Relaxed structures: RuNiGe2

Films of RuNiGe2 with (001) faces were cut to different thicknesses. Each has the bulk's composition, and bare surfaces. Indices refer to the conventional cell of the ordered crystal (P21/m). The in-plane lattice was held at the bulk's, and all atoms relaxed.

The (001) surface of RuNiGe2 (P21/m), 6.3 Å film, relaxed in PBEsol (VASP):
8
Lattice="3.1056 0 0 0 5.6648 0 0 0 18.5959" pbc="T T F"
Ge 0.776 1.315 6.611
Ni 2.329 2.811 7.579
Ru 2.329 5.649 7.948
Ge 0.776 3.951 8.9
Ge 2.329 1.627 9.696
Ru 0.776 5.594 10.648
Ni 0.776 2.767 11.017
Ge 2.329 4.263 11.984

The (001) surface of RuNiGe2 (P21/m), 12.6 Å film, relaxed in PBEsol (VASP):
16
Lattice="3.1056 0 0 0 5.6648 0 0 0 24.9028" pbc="T T F"
Ge 0.776 1.278 6.631
Ni 2.329 2.782 7.552
Ru 2.329 5.625 7.959
Ge 0.776 3.891 8.883
Ge 2.329 1.691 9.703
Ru 0.776 5.629 10.527
Ni 0.776 2.799 11.205
Ge 2.329 4.475 12.088
Ge 0.776 1.059 12.815
Ni 2.329 2.735 13.698
Ru 2.329 5.569 14.376
Ge 0.776 3.843 15.2
Ge 2.329 1.643 16.02
Ru 0.776 5.574 16.944
Ni 0.776 2.752 17.351
Ge 2.329 4.256 18.272

The (001) surface of RuNiGe2 (P21/m), 18.9 Å film, relaxed in PBEsol (VASP):
24
Lattice="3.1056 0 0 0 5.6648 0 0 0 31.2096" pbc="T T F"
Ge 0.776 1.28 6.632
Ni 2.329 2.783 7.549
Ru 2.329 5.624 7.954
Ge 0.776 3.89 8.879
Ge 2.329 1.692 9.703
Ru 0.776 5.628 10.516
Ni 0.776 2.8 11.2
Ge 2.329 4.477 12.084
Ge 0.776 1.059 12.806
Ni 2.329 2.727 13.685
Ru 2.329 5.574 14.365
Ge 0.776 3.805 15.176
Ge 2.329 1.685 16.034
Ru 0.776 5.581 16.844
Ni 0.776 2.763 17.525
Ge 2.329 4.431 18.404
Ge 0.776 1.013 19.125
Ni 2.329 2.69 20.009
Ru 2.329 5.527 20.693
Ge 0.776 3.798 21.507
Ge 2.329 1.6 22.33
Ru 0.776 5.531 23.256
Ni 0.776 2.707 23.661
Ge 2.329 4.21 24.578
